Crystal record: Zn2SnTe3 (P-3m1)

Zn2SnTe3 was modelled from Ca2SnTe3 (P-3m1) by replacing Ca by Zn.

How was it computed?
Structure relaxed by r2SCAN in our DFT code. Relaxed separately: the hybrid HSE06 (our DFT code), PBEsol (our DFT code) and the machine-learned potential MACE-MPA-0.

Computing times, on virtual CPUs of a shared AMD EPYC server
Method | k-points | One run
r2SCAN (our DFT code) | 9×9×3 | 33 s on 1 CPU
PBEsol (our DFT code) | 9×9×3 | 26 s on 1 CPU
SCAN (VASP) | 9×9×3 | not given
MVS (VASP) | 9×9×3 | not given
HSE06 (our DFT code) | 9×9×3 | 36 s on 6 CPUs
MACE-MPA-0 | n/a | under 1 s on 1 CPU
One run is the wall time to compute the 6-atom cell from scratch, at fixed geometry with those k-points, plus any analysis of its bands, orbitals and charges, which differs between methods.

A machine-learned potential finds that this structure, once disturbed, distorts and gains at least 63 meV per atom. HSE06 tends to make a metal's bands too wide and its moments too large, so a GGA is often nearer to measurement. The density of states is a broadened average over interpolated bands, and can be 20% or more from the value at the Fermi level itself.

What does the calculation predict?
Property | r2SCAN | HSE06 | PBEsol | MACE-MPA-0
Formation energy (eV/atom) | −0.244 | −0.277 | −0.213 | −0.234
Volume per atom (Å³) | 26.02 | 26.07 | 25.04 | 26.59
Bulk modulus (GPa) | 55 | 54 | 59 | 45
Density of states at E_F (states/eV per atom) | 0.15 | 0.13 | 0.18 | n/a
Shear modulus (GPa) | 27 | 27 | 26 | 18
Debye temperature from elasticity (K) | 225 | 224 | 221 | 184
Highest phonon at Γ (cm⁻¹) | n/a | 150 | 147 | 127

It has no band gap in r2SCAN, and the states at the Fermi level are mainly Te p and Zn s. It has none in HSE06 either.

What is known of its stability?
At 0 K, PBEsol finds no imaginary vibration at the zone centre, though HSE06 finds it unstable, with imaginary vibration at the zone centre (down to 26i cm⁻¹).

Where are the atoms?
The crystal is trigonal, P-3m1 (No. 164), with a = 4.184 Å, c = 10.297 Å. Its sites are Zn 2d (1/3, 2/3, 0.3455); Sn 1a (0, 0, 0); Te 1b (0, 0, 1/2), 2d (2/3, 1/3, 0.1892).